Relaxed structures from a DFT study of Cd on Bi's site in SrBi2Ta2O9 (Cmc21)

They can include metastable forms and reference structures, such as a clean host or a free molecule. Learned potentials proposed many of the starting structures, and made any amorphous part.

A periodic cell (Bi15CdO72Sr8Ta16, charge +1), relaxed in DD-RSH-CAM:
112
Lattice="0 0 -11.1166 0 11.1055 -5.5583 12.5713 -2.7764 0" pbc="T T T"
O 1.668 8.361 -15.473
O 10.378 8.422 -15.505
O 6.238 8.407 -15.093
O 12.541 3.922 -14.157
O 8.644 4.52 -14.127
O 3.881 7.282 -14.148
Sr 0.003 9.754 -14.051
Ta 10.501 4.187 -14.043
Ta 2.044 6.947 -14.05
Bi 7.504 6.687 -13.44
Bi 4.967 9.423 -13.416
Bi 4.995 3.902 -13.284
O 10.496 2.754 -12.752
O 2.033 5.523 -12.736
O 10.876 5.551 -12.717
O 1.654 8.314 -12.71
O 10.351 8.34 -12.745
O 6.331 5.359 -12.324
O 6.201 8.094 -12.324
O 6.166 2.529 -12.241
O 8.66 1.005 -11.363
O 12.53 7.23 -11.415
O 3.863 9.353 -11.389
Sr 12.542 -1.372 -11.276
O 12.544 1.633 -11.34
O 3.869 3.762 -11.335
Ta 2.045 4.158 -11.256
O 8.682 6.426 -11.29
Sr 0.001 6.937 -11.287
Ta 10.531 6.964 -11.275
Ta 2.058 9.731 -11.283
Ta 10.494 1.411 -11.248
Bi 7.493 -1.23 -10.609
Bi 7.779 4.467 -10.601
Bi 5.061 7.002 -10.631
Cd 5.21 1.655 -10.507
O 1.981 0.044 -9.955
O 10.459 2.859 -9.979
O 2.057 5.595 -9.958
O 10.492 8.371 -9.968
O 10.899 0.052 -9.924
O 1.619 2.805 -9.91
O 10.97 5.623 -9.947
O 1.663 8.386 -9.927
O 6.328 5.573 -9.567
O 6.244 8.388 -9.561
O 6.289 0.027 -9.418
O 6.913 2.632 -9.078
O 3.901 1.709 -8.714
O 8.774 4.742 -8.653
O 0.001 6.75 -8.657
O 3.884 7.297 -8.575
O 12.48 -1.614 -8.543
Ta 10.529 -1.317 -8.469
O 8.675 -0.605 -8.528
Ta 2.106 1.423 -8.521
Sr 0.016 4.219 -8.502
Ta 10.595 4.245 -8.485
Ta 2.049 6.992 -8.5
Sr 12.568 7.028 -8.495
Bi 7.354 1.025 -7.862
Bi 5.219 3.872 -7.809
Bi 7.586 6.731 -7.79
Bi 4.988 9.466 -7.763
O 2.049 -0.002 -7.195
O 1.688 2.781 -7.155
O 10.64 2.82 -7.207
O 1.936 5.56 -7.18
O 10.559 8.324 -7.178
O 10.947 0.005 -7.128
O 10.939 5.576 -7.131
O 1.632 8.335 -7.143
O 6.388 5.308 -6.757
O 6.252 -0.246 -6.719
O 6.215 8.116 -6.716
O 6.233 2.442 -6.626
O 8.662 1.213 -6.265
O 3.924 3.933 -5.929
O 8.679 6.595 -5.875
Ta 10.53 1.424 -5.757
O 3.85 9.384 -5.845
Sr 0.016 1.425 -5.705
O 12.511 1.606 -5.719
Ta 2.104 4.177 -5.743
Sr 12.568 4.16 -5.696
Ta 10.504 6.97 -5.682
O 12.528 7.2 -5.716
Ta 2.018 9.723 -5.7
Bi 5.046 7.027 -5.055
Bi 7.502 -1.343 -4.98
Bi 5.039 1.453 -4.979
Bi 7.543 4.217 -4.977
O 2.017 0.046 -4.403
O 10.686 0.062 -4.393
O 1.749 2.826 -4.381
O 10.41 2.842 -4.438
O 2.05 5.6 -4.418
O 10.852 5.602 -4.35
O 6.334 0.094 -3.972
O 6.354 5.678 -3.998
O 6.227 2.875 -3.928
O 12.53 -1.516 -3.085
O 8.61 -1.155 -3.004
O 3.881 1.691 -2.968
Ta 10.469 -1.353 -2.922
Ta 2.044 1.421 -2.926
Sr 12.552 1.39 -2.946
Bi 7.486 1.181 -2.147
O 1.945 -0.015 -1.625
O 10.845 0.004 -1.598
O 1.653 2.774 -1.583
O 6.303 -0.232 -1.108

A periodic cell (Bi15CdO72Sr8Ta16, charge -1), relaxed in DD-RSH-CAM:
112
Lattice="0 0 -11.1166 0 11.1055 -5.5583 12.5713 -2.7764 0" pbc="T T T"
O 1.664 8.342 -15.455
O 10.53 8.352 -15.512
O 6.208 8.495 -15.128
O 8.681 4.527 -14.156
O 3.885 7.288 -14.176
O 0 6.695 -14.093
Ta 10.508 4.172 -14.027
Ta 2.062 6.941 -14.026
Sr 0.007 9.738 -14.02
Bi 5.058 9.582 -13.453
Bi 4.992 3.949 -13.356
Bi 7.52 6.742 -13.404
O 10.499 2.727 -12.73
O 2.071 5.496 -12.726
O 10.894 5.514 -12.672
O 1.684 8.29 -12.674
O 10.527 8.28 -12.734
O 6.227 8.173 -12.366
O 6.192 2.597 -12.316
O 6.322 5.388 -12.331
O 3.872 3.716 -11.36
O 8.688 6.601 -11.377
O 3.894 9.347 -11.366
O 8.664 1.025 -11.339
O 12.559 1.626 -11.331
Sr 0.008 6.924 -11.251
Ta 10.517 6.932 -11.25
Ta 2.073 9.71 -11.256
O 0.011 9.952 -11.349
Sr 12.556 -1.415 -11.239
Ta 10.501 1.376 -11.245
Ta 2.055 4.136 -11.243
Bi 5.039 7.181 -10.658
Bi 7.508 -1.164 -10.609
Cd 5.123 1.673 -10.606
Bi 7.569 4.371 -10.58
O 2.032 0.015 -9.952
O 10.891 0.026 -9.895
O 1.637 2.796 -9.896
O 10.495 2.815 -9.947
O 2.069 5.572 -9.949
O 10.921 5.577 -9.905
O 1.677 8.349 -9.902
O 10.532 8.358 -9.947
O 6.353 5.773 -9.572
O 6.216 8.541 -9.573
O 6.309 0.121 -9.48
O 6.432 3.038 -9.359
O 3.892 1.759 -8.68
O 8.685 -1.057 -8.604
O 8.722 4.617 -8.6
O 0.006 6.69 -8.572
O 3.89 7.315 -8.597
O 12.567 -1.623 -8.548
Ta 10.512 -1.384 -8.47
Ta 2.093 1.402 -8.493
Sr 0.002 4.164 -8.451
Ta 10.535 4.179 -8.467
Ta 2.07 6.947 -8.474
Sr 0.008 9.735 -8.473
Bi 7.476 1.225 -7.91
Bi 5.088 3.96 -7.918
Bi 7.545 6.762 -7.86
Bi 5.014 9.527 -7.838
O 2.08 -0.044 -7.181
O 10.509 2.736 -7.172
O 2.06 5.508 -7.169
O 10.513 8.274 -7.175
O 10.881 -0.037 -7.112
O 1.701 2.735 -7.12
O 10.929 5.511 -7.111
O 1.665 8.284 -7.121
O 6.316 -0.154 -6.764
O 6.372 5.356 -6.813
O 6.209 8.145 -6.789
O 6.192 2.578 -6.748
O 8.678 1.02 -5.773
O 12.567 1.599 -5.785
O 3.89 3.782 -5.761
O 8.693 6.547 -5.824
O 3.877 9.317 -5.816
O 0.003 9.942 -5.786
Sr 0.005 1.376 -5.697
Ta 10.495 1.371 -5.688
Ta 2.076 4.141 -5.692
Sr 0.007 6.9 -5.679
Ta 10.515 6.92 -5.692
Ta 2.05 9.695 -5.691
Bi 7.532 -1.142 -5.069
Bi 5.007 1.606 -5.07
Bi 7.522 4.35 -5.065
Bi 5.013 7.124 -5.078
O 2.058 0.032 -4.386
O 10.529 2.809 -4.388
O 2.035 5.578 -4.388
O 10.894 0.016 -4.333
O 1.664 2.791 -4.337
O 10.907 5.57 -4.336
O 6.329 0.2 -3.984
O 6.21 2.96 -3.986
O 6.342 5.737 -4.025
O 12.569 -1.629 -2.988
O 8.676 -1.046 -3.037
O 3.875 1.78 -3.008
Ta 10.5 -1.379 -2.909
Ta 2.051 1.399 -2.906
Sr 12.562 1.396 -2.914
Bi 7.481 1.22 -2.242
O 2.062 -0.053 -1.616
O 10.883 -0.037 -1.55
O 1.646 2.739 -1.554
O 6.29 -0.164 -1.195

A periodic cell (Bi15CdO72Sr8Ta16, net moment 1 μB), relaxed in DD-RSH-CAM:
112
Lattice="0 0 -11.1166 0 11.1055 -5.5583 12.5713 -2.7764 0" pbc="T T T"
O 1.669 8.349 -15.465
O 10.479 8.377 -15.514
O 6.217 8.5 -15.119
O 8.668 4.532 -14.152
O 3.885 7.292 -14.158
O 12.556 3.92 -14.119
Ta 10.504 4.179 -14.028
Ta 2.054 6.941 -14.037
Sr 0.009 9.746 -14.03
Bi 7.529 6.716 -13.379
Bi 4.984 9.489 -13.403
Bi 5.012 3.95 -13.339
O 10.498 2.734 -12.742
O 2.059 5.509 -12.729
O 10.884 5.526 -12.687
O 1.669 8.297 -12.692
O 10.496 8.298 -12.739
O 6.173 2.561 -12.304
O 6.327 5.37 -12.324
O 6.207 8.129 -12.337
O 3.882 3.748 -11.351
O 3.879 9.32 -11.384
O 0.006 9.964 -11.371
Sr 12.559 -1.399 -11.252
O 8.665 1.017 -11.339
O 12.559 1.628 -11.338
O 8.682 6.586 -11.347
Sr 0.009 6.929 -11.265
Ta 10.515 6.945 -11.259
Ta 2.057 9.714 -11.263
Ta 10.505 1.388 -11.246
Ta 2.058 4.145 -11.249
Bi 7.548 -1.197 -10.593
Cd 5.138 1.708 -10.563
Bi 5.039 7.099 -10.635
Bi 7.639 4.352 -10.536
O 2.016 0.022 -9.954
O 10.486 2.831 -9.961
O 10.533 8.365 -9.953
O 10.904 0.035 -9.911
O 1.642 2.801 -9.904
O 2.064 5.581 -9.948
O 10.943 5.594 -9.922
O 1.676 8.36 -9.909
O 6.332 5.697 -9.55
O 6.222 8.478 -9.571
O 6.356 0.139 -9.459
O 6.542 2.979 -9.288
O 3.898 1.723 -8.711
O 12.555 -1.619 -8.555
O 8.691 -0.93 -8.567
O 8.738 4.648 -8.618
O 0.008 6.716 -8.598
O 3.892 7.311 -8.585
Ta 10.527 -1.363 -8.469
Ta 2.1 1.408 -8.503
Sr 0.019 4.183 -8.478
Ta 10.568 4.208 -8.48
Ta 2.065 6.964 -8.478
Sr 0.008 9.768 -8.482
Bi 5.154 3.962 -7.925
Bi 7.409 1.119 -7.84
Bi 7.573 6.753 -7.831
Bi 5.011 9.509 -7.787
O 2.084 -0.029 -7.183
O 10.563 2.774 -7.196
O 2.019 5.523 -7.168
O 10.531 8.294 -7.176
O 10.917 -0.02 -7.127
O 1.71 2.757 -7.13
O 10.933 5.539 -7.124
O 1.654 8.303 -7.129
O 6.388 5.335 -6.805
O 6.223 8.125 -6.765
O 6.259 -0.217 -6.727
O 6.215 2.534 -6.738
O 8.653 1.108 -6.036
O 8.689 6.566 -5.851
O 12.525 1.607 -5.76
O 3.915 3.831 -5.761
O 12.559 7.176 -5.764
O 3.871 9.348 -5.834
Sr 0.008 1.386 -5.703
Ta 10.554 1.403 -5.725
Ta 2.119 4.148 -5.706
Sr 0.008 6.921 -5.686
Ta 10.517 6.936 -5.687
Ta 2.038 9.707 -5.695
Bi 5.043 7.103 -5.061
Bi 7.492 -1.249 -5.022
Bi 5.021 1.562 -5.023
Bi 7.543 4.315 -5.036
O 2.046 0.035 -4.394
O 10.782 0.04 -4.365
O 1.673 2.806 -4.356
O 10.47 2.817 -4.412
O 2.032 5.586 -4.398
O 10.889 5.58 -4.343
O 6.331 0.165 -3.97
O 6.234 2.936 -3.973
O 6.361 5.729 -4.016
O 12.554 -1.575 -3.024
O 8.642 -1.108 -3.018
O 3.874 1.747 -3.019
Ta 10.482 -1.374 -2.912
Ta 2.044 1.41 -2.917
Sr 12.559 1.394 -2.92
Bi 7.477 1.199 -2.195
O 2.018 -0.035 -1.621
O 10.864 -0.021 -1.572
O 1.661 2.755 -1.565
O 6.303 -0.197 -1.133
